Relaxed structures: BaNiO3

The amount of P in BaNiO3 was varied, by putting it in place of one Ni atom in cells of 30 and 20 atoms. In each cell the atoms and the lattice relaxed.

P substituting for Ni in BaNiO3 (P63mc), 25% P, spin-polarized, relaxed in PBEsol:
20
Lattice="5.5837 0 0 -2.7919 4.8357 0 0 0 9.5807" pbc="T T T"
O 1.174 0.678 0.057
O 4.41 0.678 0.057
O 2.792 3.48 0.057
P 0 0 1.147
O 0 1.375 2.151
O -1.601 4.148 2.151
O 1.601 4.148 2.151
Ba 2.792 1.612 2.566
Ni 0 0 3.529
O 1.268 0.732 4.762
O 4.315 0.732 4.762
O 2.792 3.371 4.762
Ba 0 3.224 4.938
Ni 0 0 5.934
O 0 1.442 7.147
Ba 2.792 1.612 7.066
O -1.543 4.115 7.147
O 1.543 4.115 7.147
Ni 0 0 8.342
Ba 0 3.224 9.513
